RbKSc2As2O (I4mm)

The starting structure is a calculated one from the Open Quantum Materials Database.

The geometry is from r2SCAN (our DFT code, 500 eV cutoff) under symmetry constraints. Single-point runs followed with the hybrid HSE06 (VASP). Values from PBEsol (our DFT code) and the machine-learned potential SevenNet-l3i5 follow a separate relaxation.

Computing times, on virtual CPUs of a shared AMD EPYC server
Method | k-points | One run
r2SCAN (our DFT code) | 6×6×6 | 43 s on 1 CPU
r2SCAN (VASP) | 6×6×6 | not given
PBEsol (our DFT code) | 6×6×6 | 27 s on 1 CPU
r2SCAN+D3(BJ)-ATM (our DFT code) | 6×6×6 | 91 s on 1 CPU
OFR2 (VASP) | 6×6×6 | not given
HSE12s (our DFT code) | 4×4×4 | 66 s on 2 CPUs
HSE06 (VASP) | 3×3×3 | not given
SevenNet-l3i5 | n/a | under 1 s on 1 CPU
One run is the wall time to compute the 7-atom cell from scratch, at fixed geometry with those k-points, plus any analysis of its bands, orbitals and charges, which differs between methods. Semilocal runs correct the energies, forces and stresses of HSE12s (our DFT code) for a coarse k-mesh, and a single run's time leaves them out.

The crystal is tetragonal, I4mm (No. 107), with a = 4.371 Å, c = 17.557 Å. Its sites are O 2a (0, 0, 0.1860); K 2a (0, 0, 0.3568); Sc 4b (0, 1/2, 0.1849); As 2a (0, 0, 0.5832), 2a (0, 0, 0.7879); Rb 2a (0, 0, 0.0002).

Property | r2SCAN | HSE06 | PBEsol | SevenNet-l3i5
Band gap (eV) | 0.18 | 0.66 | 0.00 | n/a
Formation energy (eV/atom) | −1.719 | n/a | −1.527 | −1.492
Volume per atom (Å³) | 23.96 | n/a | 23.34 | 24.17
Bulk modulus (GPa) | n/a | n/a | 36 | 35
Shear modulus (GPa) | n/a | n/a | 26 | 21
Debye temperature from elasticity (K) | n/a | n/a | 297 | 274
Highest TO phonon at Γ (cm⁻¹) | n/a | n/a | 353 | 309

At 0 K, PBEsol finds no imaginary vibration at the zone centre, though SevenNet-l3i5 finds it unstable, with imaginary vibration in a supercell of 28 atoms (down to 36i cm⁻¹).